Relaxed structures: KNaMg2Bi2

In KNaMg2Bi2, a fraction x of the K atoms was replaced by Cs. Every composition used one cell of 12 atoms with 2 of these sites, and the atoms and the lattice relaxed.

KNaMg2Bi2 (P4mm), relaxed in PBEsol (VASP):
{"group": "P4mm", "cell": {"a": 4.773, "c": 8.151}, "sites": [["Bi", "1a", 0, 0, 0.4244], ["Bi", "1b", 0.5, 0.5, 0.8604], ["K", "1a", 0, 0, 0.9996], ["Mg", "2c", 0, 0.5, 0.6435], ["Na", "1b", 0.5, 0.5, 0.304]]}

KNaMg2Bi2 (P4mm), relaxed in LDA (SIESTA):
{"group": "P4mm", "cell": {"a": 4.717, "c": 8.001}, "sites": [["Bi", "1a", 0, 0, 0.4202], ["Bi", "1b", 0.5, 0.5, 0.867], ["K", "1a", 0, 0, 0.998], ["Mg", "2c", 0, 0.5, 0.644], ["Na", "1b", 0.5, 0.5, 0.3022]]}

CsKNa2Mg4Bi4 (I4mm), relaxed in r2SCAN (VASP):
{"group": "I4mm", "cell": {"a": 6.788, "c": 17.881}, "sites": [["Bi", "2a", 0, 0, 0.2182], ["Bi", "2a", 0, 0, 0.7105], ["Bi", "4b", 0, 0.5, 0.4122], ["Cs", "2a", 0, 0, 0.0075], ["K", "2a", 0, 0, 0.4948], ["Mg", "8c", 0.2484, 0.2484, 0.817], ["Na", "4b", 0, 0.5, 0.1759]]}

CsKNa2Mg4Bi4 (I4mm), relaxed in LDA (SIESTA):
{"group": "I4mm", "cell": {"a": 6.691, "c": 17.025}, "sites": [["Bi", "2a", 0, 0, 0.2157], ["Bi", "2a", 0, 0, 0.7071], ["Bi", "4b", 0, 0.5, 0.4211], ["Cs", "2a", 0, 0, 0.0057], ["K", "2a", 0, 0, 0.4958], ["Mg", "8c", 0.2479, 0.2479, 0.8187], ["Na", "4b", 0, 0.5, 0.1671]]}

CsNaMg2Bi2 (P4mm), relaxed in PBEsol (VASP):
{"group": "P4mm", "cell": {"a": 4.791, "c": 9.202}, "sites": [["Bi", "1a", 0, 0, 0.8158], ["Bi", "1b", 0.5, 0.5, 0.4289], ["Cs", "1b", 0.5, 0.5, 0.0046], ["Mg", "2c", 0, 0.5, 0.631], ["Na", "1a", 0, 0, 0.364]]}
